Computed properties of Sr3Al2S6 (I4/mmm)

This crystal was built from Sr3Al2O6 (I4/mmm) by replacing O by S.

Our DFT code relaxed the cell in r2SCAN, with our DFT code's soft PAW datasets, plane waves to 500 eV, Gaussian smearing of 0.1 eV. That geometry also served for G0W0@r2SCAN (VASP). A copy was also relaxed with PBEsol (our DFT code).

Computing times, on virtual CPUs of a shared AMD EPYC server
Method | k-points | One run
r2SCAN (our DFT code) | 7×7×7 | 94 s on 1 CPU
r2SCAN (VASP) | 7×7×7 | not given
PBEsol (our DFT code) | 7×7×7 | 52 s on 1 CPU
TM (VASP) | 7×7×7 | not given
LAK (VASP) | 7×7×7 | not given
HISS (our DFT code) | 4×4×4 | 48 s on 2 CPUs
HSE06 (our DFT code) | 7×7×7 | 48 s on 8 CPUs
G0W0@r2SCAN (VASP) | 4×4×4 | not given
One run is the wall time to compute the 11-atom cell from scratch, at fixed geometry with those k-points, plus any analysis of its bands, orbitals and charges, which differs between methods.

A machine-learned potential finds that this structure, once disturbed, distorts and gains at least 44 meV per atom. The G0W0@r2SCAN gap is rough, as its basis and k-mesh aren't fully converged. The formation energy's elemental references include the S8 molecule.

The crystal is tetragonal (I4/mmm). Its primitive cell in fractional coordinates:
a, b, c = 4.625, 4.625, 12.419 Å; α, β, γ = 100.73°, 79.27°, 90°
S 0.2995 0.7005 0.4011
S 0.7005 0.2995 0.5989
S 0.5826 0.9174 0.8347
S 0.4174 0.0826 0.1653
S 0.0826 0.4174 0.8347
S 0.9174 0.5826 0.1653
Al 0.3917 0.6083 0.2166
Al 0.6083 0.3917 0.7834
Sr 0 0 0
Sr 0.1748 0.8252 0.6505
Sr 0.8252 0.1748 0.3495

Al has 5 S at 2.21 to 2.39 Å.

Band gap (eV): r2SCAN gives 0.23, G0W0@r2SCAN gives 1.25, PBEsol gives 0.00
Formation energy (eV/atom): r2SCAN gives −1.847, PBEsol gives −1.636
Volume per atom (Å³): r2SCAN gives 23.30, PBEsol gives 22.70
Bulk modulus (GPa): PBEsol gives 60
Shear modulus (GPa): PBEsol gives 17
Highest TO phonon at Γ (cm⁻¹): PBEsol gives 490

At 0 K, PBEsol finds no imaginary vibration at the zone centre.